Relaxed structures: Ga2AlPAs2

One point defect at a time was put into Ga2AlPAs2: Al vacancy (next to 1 As and 3 P); Ga vacancy (site 1 of 4); As vacancy (site 3 of 4). The perfect cell has 48 atoms. Its lattice was held, and the atoms relaxed.

A neutral Al vacancy (next to 1 As and 3 P) in Ga2AlPAs2 (P3m1), 48-atom cell, spin-polarized, relaxed in r2SCAN:
{"group": "P3m1", "cell": {"a": 7.92, "c": 19.396}, "sites": [["Al", "1c", "2/3", "1/3", 0.8325], ["Al", "3d", 0.0005, 0.5003, 0.6651], ["Al", "3d", 0.1613, 0.3225, 0.8304], ["As", "1a", 0, 0, 0.2907], ["As", "1a", 0, 0, 0.7785], ["As", "1c", "2/3", "1/3", 0.459], ["As", "1c", "2/3", "1/3", 0.9597], ["As", "3d", 0.0009, 0.5004, 0.29], ["As", "3d", 0.0017, 0.5008, 0.7915], ["As", "3d", 0.1656, 0.3312, 0.9583], ["As", "3d", 0.1665, 0.333, 0.4606], ["Ga", "1a", 0, 0, 0.1638], ["Ga", "1b", "1/3", "2/3", 0.0009], ["Ga", "1b", "1/3", "2/3", 0.505], ["Ga", "1c", "2/3", "1/3", 0.3332], ["Ga", "3d", 0.0009, 0.5004, 0.1631], ["Ga", "3d", 0.1667, 0.3334, 0.3345], ["Ga", "3d", 0.3328, 0.1664, 0.0033], ["Ga", "3d", 0.3335, 0.1668, 0.5064], ["P", "1b", "1/3", "2/3", 0.1236], ["P", "1b", "1/3", "2/3", 0.6264], ["P", "3d", 0.3331, 0.1665, 0.1253], ["P", "3d", 0.3453, 0.1726, 0.6262]]}

A neutral Al vacancy (next to 1 As and 3 P) in Ga2AlPAs2 (P3m1), 48-atom cell, spin-polarized, relaxed in PBEsol (doubtful):
{"group": "P3m1", "cell": {"a": 7.909, "c": 19.366}, "sites": [["Al", "1c", "2/3", "1/3", 0.8321], ["Al", "3d", 0.1601, 0.3203, 0.8287], ["Al", "3d", 0.5017, 0.0033, 0.6632], ["As", "1a", 0, 0, 0.2909], ["As", "1a", 0, 0, 0.7717], ["As", "1c", "2/3", "1/3", 0.4622], ["As", "1c", "2/3", "1/3", 0.9596], ["As", "3d", 0.0001, 0.5001, 0.2905], ["As", "3d", 0.0016, 0.5008, 0.7904], ["As", "3d", 0.1651, 0.3301, 0.9573], ["As", "3d", 0.1664, 0.3329, 0.4611], ["Ga", "1a", 0, 0, 0.1638], ["Ga", "1b", "1/3", "2/3", 0.5057], ["Ga", "1b", "1/3", "2/3", 0.9997], ["Ga", "1c", "2/3", "1/3", 0.3354], ["Ga", "3d", 0.0009, 0.5005, 0.1632], ["Ga", "3d", 0.1667, 0.3334, 0.3348], ["Ga", "3d", 0.3309, 0.1654, 0.5091], ["Ga", "3d", 0.3327, 0.1663, 0.0031], ["P", "1b", "1/3", "2/3", 0.123], ["P", "1b", "1/3", "2/3", 0.6269], ["P", "3d", 0.3278, 0.1639, 0.6289], ["P", "3d", 0.3329, 0.1665, 0.1253]]}

A neutral Ga vacancy (site 1 of 4) in Ga2AlPAs2 (P3m1), 48-atom cell, spin-polarized, relaxed in r2SCAN:
{"group": "P3m1", "cell": {"a": 7.92, "c": 19.396}, "sites": [["Al", "1b", "1/3", "2/3", 0.8338], ["Al", "1c", "2/3", "1/3", 0.6645], ["Al", "3d", 0.1666, 0.3332, 0.664], ["Al", "3d", 0.3324, 0.1662, 0.8364], ["As", "1b", "1/3", "2/3", 0.4588], ["As", "1b", "1/3", "2/3", 0.9603], ["As", "1c", "2/3", "1/3", 0.2894], ["As", "1c", "2/3", "1/3", 0.7917], ["As", "3d", 0.1662, 0.3324, 0.289], ["As", "3d", 0.1663, 0.3325, 0.7906], ["As", "3d", 0.3132, 0.1566, 0.963], ["As", "3d", 0.3331, 0.1666, 0.4591], ["Ga", "1a", 0, 0, 0.5031], ["Ga", "1b", "1/3", "2/3", 0.332], ["Ga", "1c", "2/3", "1/3", 0.1624], ["Ga", "3d", 0.1664, 0.3328, 0.161], ["Ga", "3d", 0.3334, 0.1667, 0.3326], ["Ga", "3d", 0.5, 0.0001, 0.503], ["Ga", "3d", 0.5019, 0.0038, 0.0018], ["P", "1a", 0, 0, 0.1256], ["P", "1a", 0, 0, 0.6252], ["P", "3d", 0.5, 0.0001, 0.1242], ["P", "3d", 0.5, 0.0001, 0.6252]]}

A neutral Ga vacancy (site 1 of 4) in Ga2AlPAs2 (P3m1), 48-atom cell, spin-polarized, relaxed in PBEsol:
{"group": "P3m1", "cell": {"a": 7.909, "c": 19.366}, "sites": [["Al", "1b", "1/3", "2/3", 0.8344], ["Al", "1c", "2/3", "1/3", 0.6656], ["Al", "3d", 0.1666, 0.3331, 0.6641], ["Al", "3d", 0.3312, 0.1656, 0.8382], ["As", "1b", "1/3", "2/3", 0.4582], ["As", "1b", "1/3", "2/3", 0.9611], ["As", "1c", "2/3", "1/3", 0.289], ["As", "1c", "2/3", "1/3", 0.7936], ["As", "3d", 0.1658, 0.3316, 0.2879], ["As", "3d", 0.166, 0.332, 0.7911], ["As", "3d", 0.3019, 0.1509, 0.9654], ["As", "3d", 0.3331, 0.1665, 0.459], ["Ga", "1a", 0, 0, 0.5031], ["Ga", "1b", "1/3", "2/3", 0.3307], ["Ga", "1c", "2/3", "1/3", 0.1618], ["Ga", "3d", 0.0001, 0.5001, 0.503], ["Ga", "3d", 0.1638, 0.3276, 0.1595], ["Ga", "3d", 0.3332, 0.1666, 0.3322], ["Ga", "3d", 0.503, 0.006, 0.0019], ["P", "1a", 0, 0, 0.1175], ["P", "1a", 0, 0, 0.6253], ["P", "3d", 0.0004, 0.5002, 0.1242], ["P", "3d", 0.5002, 0.0004, 0.6255]]}

A neutral As vacancy (site 3 of 4) in Ga2AlPAs2 (P3m1), 48-atom cell, spin-polarized, relaxed in r2SCAN:
{"group": "P3m1", "cell": {"a": 7.92, "c": 19.396}, "sites": [["Al", "1a", 0, 0, 0.6796], ["Al", "1c", "2/3", "1/3", 0.8326], ["Al", "3d", 0.1574, 0.3149, 0.8271], ["Al", "3d", 0.5006, 0.0012, 0.6639], ["As", "1a", 0, 0, 0.2902], ["As", "1c", "2/3", "1/3", 0.464], ["As", "1c", "2/3", "1/3", 0.9592], ["As", "3d", 0.0003, 0.5001, 0.7899], ["As", "3d", 0.1639, 0.3278, 0.9551], ["As", "3d", 0.1665, 0.3331, 0.4605], ["As", "3d", 0.5002, 0.0004, 0.2903], ["Ga", "1a", 0, 0, 0.1633], ["Ga", "1b", "1/3", "2/3", 0.504], ["Ga", "1b", "1/3", "2/3", 0.997], ["Ga", "1c", "2/3", "1/3", 0.3355], ["Ga", "3d", 0.0007, 0.5004, 0.1627], ["Ga", "3d", 0.1665, 0.3331, 0.3338], ["Ga", "3d", 0.3291, 0.1646, 0.5062], ["Ga", "3d", 0.3326, 0.1663, 0.0022], ["P", "1b", "1/3", "2/3", 0.1219], ["P", "1b", "1/3", "2/3", 0.6259], ["P", "3d", 0.3268, 0.1634, 0.6296], ["P", "3d", 0.3328, 0.1664, 0.1243]]}

A neutral As vacancy (site 3 of 4) in Ga2AlPAs2 (P3m1), 48-atom cell, spin-polarized, relaxed in PBEsol:
{"group": "P3m1", "cell": {"a": 7.909, "c": 19.366}, "sites": [["Al", "1a", 0, 0, 0.6822], ["Al", "1c", "2/3", "1/3", 0.8322], ["Al", "3d", 0.1542, 0.3083, 0.826], ["Al", "3d", 0.5007, 0.0015, 0.664], ["As", "1a", 0, 0, 0.2901], ["As", "1c", "2/3", "1/3", 0.465], ["As", "1c", "2/3", "1/3", 0.9592], ["As", "3d", 0.0016, 0.5008, 0.7901], ["As", "3d", 0.1633, 0.3267, 0.9544], ["As", "3d", 0.1666, 0.3331, 0.4607], ["As", "3d", 0.5002, 0.0005, 0.2902], ["Ga", "1a", 0, 0, 0.1631], ["Ga", "1b", "1/3", "2/3", 0.5043], ["Ga", "1b", "1/3", "2/3", 0.9956], ["Ga", "1c", "2/3", "1/3", 0.336], ["Ga", "3d", 0.001, 0.5005, 0.1623], ["Ga", "3d", 0.1666, 0.3331, 0.3338], ["Ga", "3d", 0.3283, 0.1642, 0.5068], ["Ga", "3d", 0.3325, 0.1663, 0.0022], ["P", "1b", "1/3", "2/3", 0.121], ["P", "1b", "1/3", "2/3", 0.6261], ["P", "3d", 0.3252, 0.1626, 0.6303], ["P", "3d", 0.3326, 0.1663, 0.1242]]}
